Crystal record: Rb2LiIrCl6 (I4/m)

This crystal was modelled from Rb2NaIrCl6 (I4/m) by replacing Na by Li.

Method
PBEsol: plane-wave DFT (our DFT code), gave the structure
HSE06: hybrid DFT (our DFT code), relaxed for itself

Computing times, on virtual CPUs of a shared Intel Xeon server
Method | k-points | One run
PBEsol (our DFT code) | 5×5×5 | 48 s on 1 CPU
rMS-RPBEl (VASP) | 5×5×5 | not given
r2SCAN (our DFT code) | 5×5×5 | 1.7 min on 1 CPU
HSE06 (our DFT code) | 3×3×3 | 2.4 min on 1 CPU
One run is the wall time to compute the 10-atom cell from scratch, at fixed geometry with those k-points, plus any analysis of its bands, orbitals and charges, which differs between methods. Semilocal runs correct the energies, forces and stresses of HSE06 (our DFT code) for a coarse k-mesh, and a single run's time leaves them out.

Spin-orbit coupling is left out of the properties listed below, though the crystal holds Ir. The HSE06 k-mesh is coarse, which can put its gap about 0.05 eV off.

Structure
The crystal is tetragonal (I4/m). Its primitive cell in extended XYZ format, in Å:
10
Lattice="-3.4646 3.4646 4.9155 3.4646 -3.4646 4.9155 3.4646 3.4646 -4.9155" pbc="T T T"
Li 0 0 0
Cl 0 0 2.573
Cl 0 0 7.258
Cl 1.741 1.879 0
Cl 1.724 1.586 4.915
Cl 5.05 1.741 0
Cl -1.586 1.724 4.915
Rb 0 3.465 2.458
Rb 3.465 0 2.458
Ir 0 0 4.915

Li has 6 Cl at 2.56 to 2.57 Å; Ir has 6 Cl at 2.34 Å.

Stability
At 0 K, PBEsol finds no imaginary vibration at the zone centre. rMS-RPBEl in the program VASP and r2SCAN in our DFT code relax the crystal into a higher symmetry, or very nearly so.

Properties
Property | PBEsol | HSE06
Band gap (eV) | 1.35 | 3.00
Formation energy (eV/atom) | −1.413 | −1.505
Volume per atom (Å³) | 23.60 | 24.78
Mean static permittivity | 12.4 | n/a
Bulk modulus (GPa) | 27 | 25
Mean electronic permittivity | 3.54 | n/a
Shear modulus (GPa) | 9 | 10
Debye temperature from elasticity (K) | 176 | 187
Highest TO phonon at Γ (cm⁻¹) | 339 | 334

In PBEsol the gap is direct; the valence edge is mainly Ir d and Cl p; the conduction edge is mainly Ir d and Cl p.